Relaxed structures from a DFT study of Al on In's site in InSb (F-43m)

They can include metastable forms and reference structures, such as a clean host or a free molecule. Learned potentials proposed many of the starting structures, and made any amorphous part.

A periodic cell (InSb), relaxed in r2SCAN+rVV10:
{"group": "F-43m", "cell": {"a": 6.521}, "sites": [["In", "4a", 0, 0, 0], ["Sb", "4d", 0.25, 0.25, 0.75]]}

A periodic cell (1 Al, 26 In and 27 Sb atoms), relaxed in r2SCAN+rVV10:
54
Lattice="9.7811 0 -9.7811 0 9.7811 -9.7811 9.7811 9.7811 0" pbc="T T T"
In 16.317 16.316 -19.558
Sb 11.324 11.338 -18.016
Sb 17.991 17.997 -17.991
Sb 14.67 14.67 -17.938
In 9.778 6.539 -16.31
In 13.019 9.798 -16.321
In 16.301 13.045 -16.299
In 13.046 16.299 -16.3
Sb 11.414 8.156 -14.672
Sb 8.15 11.414 -14.671
Sb 14.672 11.408 -14.671
Sb 11.407 14.667 -14.678
Sb 17.937 14.67 -14.669
Sb 14.672 17.938 -14.672
In 9.78 3.239 -13.019
In 9.783 9.782 -13.04
In 16.322 9.789 -13.022
In 6.523 13.043 -13.037
In 13.045 13.043 -13.042
In 9.798 16.315 -13.025
In 16.3 16.299 -13.042
Sb 11.411 4.892 -11.412
Sb 8.148 8.152 -11.413
Sb 14.673 8.154 -11.411
Sb 4.892 11.416 -11.405
Sb 11.412 11.414 -11.412
Sb 8.155 14.675 -11.41
Sb 14.67 14.673 -11.405
Sb 11.357 18.001 -11.351
Sb 18.008 11.341 -11.332
In 13.017 3.242 -9.775
In 3.25 6.542 -9.779
In 9.781 6.522 -9.782
In 6.524 9.781 -9.777
In 13.039 9.78 -9.78
In 9.783 13.042 -9.778
In 16.319 13.024 -9.784
Al 9.777 19.535 -9.785
Sb 8.147 4.894 -8.153
Sb 14.668 11.415 -8.152
Sb 11.41 14.678 -8.151
Sb 11.411 8.15 -8.149
Sb 4.89 8.159 -8.145
Sb 8.152 11.414 -8.148
In 6.536 0.002 -6.537
In 9.778 3.243 -6.543
In 3.261 3.266 -6.519
In 6.523 6.524 -6.516
In 9.78 9.778 -6.518
Sb 4.892 4.893 -4.889
Sb 8.153 8.15 -4.884
Sb 11.41 11.413 -4.892
In 3.263 6.522 -3.259
In 3.25 0.005 -3.244

A periodic cell (1 Al, 63 In and 64 Sb atoms), relaxed in r2SCAN+rVV10:
128
Lattice="-13.0415 0 13.0415 0 13.0415 13.0415 -13.0415 13.0415 0" pbc="T T T"
In -3.238 0.001 3.235
In -0.004 3.233 3.23
In -13.045 9.805 3.24
In -6.522 3.262 3.259
In -9.784 6.525 3.259
In -3.261 6.522 3.26
In -6.523 9.785 3.262
Sb -4.891 4.891 4.89
Sb -8.151 8.152 4.891
Sb -11.41 11.415 4.887
Sb -14.672 14.671 4.89
In -9.783 3.261 6.521
In -3.26 3.261 6.52
In -13.046 6.519 6.525
In -6.521 6.521 6.521
In -16.302 9.782 6.519
In -9.782 9.784 6.518
In -3.258 9.783 6.524
In -13.041 13.041 6.519
In -9.784 16.302 6.517
Sb -11.412 14.673 8.15
Sb -8.151 4.891 8.151
Sb -11.41 8.153 8.15
Sb -4.89 8.152 8.151
Sb -14.671 11.413 8.151
Sb -8.15 11.413 8.15
Sb -17.932 14.673 8.152
Sb -14.669 17.934 8.151
In -9.803 0.003 9.805
In -6.521 3.261 9.784
In -9.782 6.52 9.781
In -3.257 6.524 9.782
In -19.563 9.782 9.782
In -13.042 9.781 9.781
In -6.519 9.783 9.782
In -16.302 13.041 9.781
In -9.782 13.042 9.78
In -13.041 16.302 9.781
In -6.518 16.3 9.781
In -9.779 19.563 9.782
Sb -11.414 4.89 11.409
Sb -14.673 8.151 11.41
Sb -8.149 8.151 11.412
Sb -17.931 11.413 11.413
Sb -11.411 11.412 11.411
Sb -4.886 11.414 11.41
Sb -21.192 14.673 11.416
Sb -14.671 14.672 11.412
Sb -8.151 14.672 11.411
Sb -17.93 17.935 11.413
Sb -11.411 17.934 11.411
Sb -14.666 21.195 11.412
In -9.812 3.234 13.042
In -19.56 6.52 13.038
In -13.043 6.52 13.04
In -22.842 9.805 13.041
In -16.302 9.781 13.041
In -9.782 9.78 13.041
In -3.239 9.801 13.041
In -19.561 13.042 13.044
In -13.042 13.041 13.041
In -6.521 13.039 13.039
In -16.301 16.302 13.042
In -9.781 16.302 13.041
In -3.235 16.272 13.039
In -19.565 19.559 13.046
In -13.04 19.563 13.042
Al -13.04 26.065 13.042
Sb -24.53 14.596 14.595
Sb -14.607 24.519 14.603
Sb -14.675 4.892 14.669
Sb -17.934 8.154 14.673
Sb -11.413 8.151 14.67
Sb -21.194 11.417 14.674
Sb -14.672 11.412 14.672
Sb -8.152 11.412 14.671
Sb -17.931 14.673 14.674
Sb -11.411 14.672 14.672
Sb -4.893 14.672 14.669
Sb -21.209 17.916 14.667
Sb -14.67 17.933 14.672
Sb -8.152 17.936 14.67
Sb -17.92 21.203 14.667
Sb -11.413 21.199 14.671
In -9.785 6.516 16.299
In -13.041 9.78 16.302
In -6.519 9.781 16.3
In -16.301 13.041 16.303
In -9.782 13.04 16.302
In -22.849 13.05 16.276
In -19.564 16.302 16.302
In -13.041 16.301 16.302
In -16.3 19.564 16.302
Sb -14.671 8.151 17.934
Sb -17.931 11.413 17.935
Sb -11.411 11.41 17.933
Sb -21.206 14.67 17.919
Sb -14.67 14.671 17.933
Sb -8.151 14.672 17.932
Sb -24.46 17.914 17.914
Sb -17.93 17.931 17.933
Sb -11.413 17.935 17.933
Sb -21.193 21.19 17.929
Sb -14.667 21.204 17.922
Sb -17.919 24.457 17.919
In -19.563 13.046 19.561
In -13.043 13.037 19.563
In -16.299 16.299 19.565
In -26.077 19.56 19.559
In -19.562 19.561 19.561
In -22.821 22.822 19.563
In -19.562 26.079 19.562
Sb -14.668 11.41 21.198
Sb -17.919 14.667 21.205
Sb -11.413 14.67 21.191
Sb -21.192 17.931 21.192
Sb -14.666 17.916 21.208
Sb -24.454 21.203 21.203
Sb -17.933 21.192 21.192
Sb -21.205 24.457 21.206
In -16.276 13.046 22.846
In -13.043 16.271 22.85
In -16.302 19.558 22.823
In -26.074 22.843 22.845
Sb -14.594 14.591 24.531
Sb -17.918 17.917 24.457
Sb -21.203 21.205 24.457
Sb -24.517 24.521 24.52

A periodic cell (64 In and 64 Sb atoms), relaxed in r2SCAN+rVV10:
128
Lattice="-13.0415 0 13.0415 0 13.0415 13.0415 -13.0415 13.0415 0" pbc="T T T"
In 0 0 0
In -3.26 3.26 0
In -6.521 6.521 0
In -9.781 9.781 0
In -3.26 0 3.26
In -6.521 3.26 3.26
In 0 3.26 3.26
In -9.781 6.521 3.26
In -3.26 6.521 3.26
In -13.041 9.781 3.26
In -6.521 9.781 3.26
In -9.781 13.041 3.26
Sb -4.891 4.891 4.891
Sb -8.151 8.151 4.891
Sb -11.411 11.411 4.891
Sb -14.672 14.672 4.891
In -6.521 0 6.521
In -9.781 3.26 6.521
In -3.26 3.26 6.521
In -13.041 6.521 6.521
In -6.521 6.521 6.521
In 0 6.521 6.521
In -16.302 9.781 6.521
In -9.781 9.781 6.521
In -3.26 9.781 6.521
In -13.041 13.041 6.521
In -6.521 13.041 6.521
In -9.781 16.302 6.521
Sb -8.151 4.891 8.151
Sb -11.411 8.151 8.151
Sb -4.891 8.151 8.151
Sb -14.672 11.411 8.151
Sb -8.151 11.411 8.151
Sb -17.932 14.672 8.151
Sb -11.411 14.672 8.151
Sb -14.672 17.932 8.151
In -9.781 0 9.781
In -13.041 3.26 9.781
In -6.521 3.26 9.781
In -16.302 6.521 9.781
In -9.781 6.521 9.781
In -3.26 6.521 9.781
In -19.562 9.781 9.781
In -13.041 9.781 9.781
In -6.521 9.781 9.781
In 0 9.781 9.781
In -16.302 13.041 9.781
In -9.781 13.041 9.781
In -3.26 13.041 9.781
In -13.041 16.302 9.781
In -6.521 16.302 9.781
In -9.781 19.562 9.781
Sb -11.411 4.891 11.411
Sb -14.672 8.151 11.411
Sb -8.151 8.151 11.411
Sb -17.932 11.411 11.411
Sb -11.411 11.411 11.411
Sb -4.891 11.411 11.411
Sb -21.192 14.672 11.411
Sb -14.672 14.672 11.411
Sb -8.151 14.672 11.411
Sb -17.932 17.932 11.411
Sb -11.411 17.932 11.411
Sb -14.672 21.192 11.411
In -9.781 3.26 13.041
In -13.041 6.521 13.041
In -6.521 6.521 13.041
In -16.302 9.781 13.041
In -9.781 9.781 13.041
In -3.26 9.781 13.041
In -19.562 13.041 13.041
In -13.041 13.041 13.041
In -6.521 13.041 13.041
In -16.302 16.302 13.041
In -9.781 16.302 13.041
In -13.041 19.562 13.041
Sb -14.672 4.891 14.672
Sb -17.932 8.151 14.672
Sb -11.411 8.151 14.672
Sb -21.192 11.411 14.672
Sb -14.672 11.411 14.672
Sb -8.151 11.411 14.672
Sb -24.453 14.672 14.672
Sb -17.932 14.672 14.672
Sb -11.411 14.672 14.672
Sb -4.891 14.672 14.672
Sb -21.192 17.932 14.672
Sb -14.672 17.932 14.672
Sb -8.151 17.932 14.672
Sb -17.932 21.192 14.672
Sb -11.411 21.192 14.672
Sb -14.672 24.453 14.672
In -9.781 6.521 16.302
In -13.041 9.781 16.302
In -6.521 9.781 16.302
In -16.302 13.042 16.302
In -9.781 13.041 16.302
In -19.562 16.302 16.302
In -13.041 16.302 16.302
In -16.302 19.562 16.302
Sb -14.672 8.151 17.932
Sb -17.932 11.411 17.932
Sb -11.411 11.411 17.932
Sb -21.192 14.672 17.932
Sb -14.672 14.672 17.932
Sb -8.151 14.672 17.932
Sb -24.453 17.932 17.932
Sb -17.932 17.932 17.932
Sb -11.411 17.932 17.932
Sb -21.192 21.192 17.932
Sb -14.672 21.192 17.932
Sb -17.932 24.453 17.932
In -9.781 9.781 19.562
In -13.041 13.041 19.562
In -16.302 16.302 19.562
In -19.562 19.562 19.562
Sb -14.672 11.411 21.192
Sb -17.932 14.672 21.192
Sb -11.411 14.672 21.192
Sb -21.192 17.932 21.192
Sb -14.672 17.932 21.192
Sb -24.453 21.192 21.192
Sb -17.932 21.192 21.192
Sb -21.192 24.453 21.192
Sb -14.672 14.672 24.453
Sb -17.932 17.932 24.453
Sb -21.192 21.192 24.453
Sb -24.453 24.453 24.453

A periodic cell (InSb), relaxed in HSE06:
{"group": "F-43m", "cell": {"a": 6.521}, "sites": [["In", "4a", 0, 0, 0], ["Sb", "4d", 0.25, 0.25, 0.75]]}

A periodic cell (1 Al, 26 In and 27 Sb atoms), relaxed in HSE06:
54
Lattice="9.7811 0 -9.7811 0 9.7811 -9.7811 9.7811 9.7811 0" pbc="T T T"
In 16.317 16.316 -19.558
Sb 11.324 11.338 -18.016
Sb 17.991 17.997 -17.991
Sb 14.67 14.67 -17.938
In 9.778 6.539 -16.31
In 13.019 9.798 -16.321
In 16.301 13.045 -16.299
In 13.046 16.299 -16.3
Sb 11.414 8.156 -14.672
Sb 8.15 11.414 -14.671
Sb 14.672 11.408 -14.671
Sb 11.407 14.667 -14.678
Sb 17.937 14.67 -14.669
Sb 14.672 17.938 -14.672
In 9.78 3.239 -13.019
In 9.783 9.782 -13.04
In 16.322 9.789 -13.022
In 6.523 13.043 -13.037
In 13.045 13.043 -13.042
In 9.798 16.315 -13.025
In 16.3 16.299 -13.042
Sb 11.411 4.892 -11.412
Sb 8.148 8.152 -11.413
Sb 14.673 8.154 -11.411
Sb 4.892 11.416 -11.405
Sb 11.412 11.414 -11.412
Sb 8.155 14.675 -11.41
Sb 14.67 14.673 -11.405
Sb 11.357 18.001 -11.351
Sb 18.008 11.341 -11.332
In 13.017 3.242 -9.775
In 3.25 6.542 -9.779
In 9.781 6.522 -9.782
In 6.524 9.781 -9.777
In 13.039 9.78 -9.78
In 9.783 13.042 -9.778
In 16.319 13.024 -9.784
Al 9.777 19.535 -9.785
Sb 8.147 4.894 -8.153
Sb 14.668 11.415 -8.152
Sb 11.41 14.678 -8.151
Sb 11.411 8.15 -8.149
Sb 4.89 8.159 -8.145
Sb 8.152 11.414 -8.148
In 6.536 0.002 -6.537
In 9.778 3.243 -6.543
In 3.261 3.266 -6.519
In 6.523 6.524 -6.516
In 9.78 9.778 -6.518
Sb 4.892 4.893 -4.889
Sb 8.153 8.15 -4.884
Sb 11.41 11.413 -4.892
In 3.263 6.522 -3.259
In 3.25 0.005 -3.244

A periodic cell (InSb), relaxed in DD-RSH-CAM:
{"group": "F-43m", "cell": {"a": 6.521}, "sites": [["In", "4a", 0, 0, 0], ["Sb", "4d", 0.25, 0.25, 0.75]]}

A periodic cell (1 Al, 26 In and 27 Sb atoms), relaxed in DD-RSH-CAM:
54
Lattice="9.7811 0 -9.7811 0 9.7811 -9.7811 9.7811 9.7811 0" pbc="T T T"
In 16.317 16.316 -19.558
Sb 11.324 11.338 -18.016
Sb 17.991 17.997 -17.991
Sb 14.67 14.67 -17.938
In 9.778 6.539 -16.31
In 13.019 9.798 -16.321
In 16.301 13.045 -16.299
In 13.046 16.299 -16.3
Sb 11.414 8.156 -14.672
Sb 8.15 11.414 -14.671
Sb 14.672 11.408 -14.671
Sb 11.407 14.667 -14.678
Sb 17.937 14.67 -14.669
Sb 14.672 17.938 -14.672
In 9.78 3.239 -13.019
In 9.783 9.782 -13.04
In 16.322 9.789 -13.022
In 6.523 13.043 -13.037
In 13.045 13.043 -13.042
In 9.798 16.315 -13.025
In 16.3 16.299 -13.042
Sb 11.411 4.892 -11.412
Sb 8.148 8.152 -11.413
Sb 14.673 8.154 -11.411
Sb 4.892 11.416 -11.405
Sb 11.412 11.414 -11.412
Sb 8.155 14.675 -11.41
Sb 14.67 14.673 -11.405
Sb 11.357 18.001 -11.351
Sb 18.008 11.341 -11.332
In 13.017 3.242 -9.775
In 3.25 6.542 -9.779
In 9.781 6.522 -9.782
In 6.524 9.781 -9.777
In 13.039 9.78 -9.78
In 9.783 13.042 -9.778
In 16.319 13.024 -9.784
Al 9.777 19.535 -9.785
Sb 8.147 4.894 -8.153
Sb 14.668 11.415 -8.152
Sb 11.41 14.678 -8.151
Sb 11.411 8.15 -8.149
Sb 4.89 8.159 -8.145
Sb 8.152 11.414 -8.148
In 6.536 0.002 -6.537
In 9.778 3.243 -6.543
In 3.261 3.266 -6.519
In 6.523 6.524 -6.516
In 9.78 9.778 -6.518
Sb 4.892 4.893 -4.889
Sb 8.153 8.15 -4.884
Sb 11.41 11.413 -4.892
In 3.263 6.522 -3.259
In 3.25 0.005 -3.244
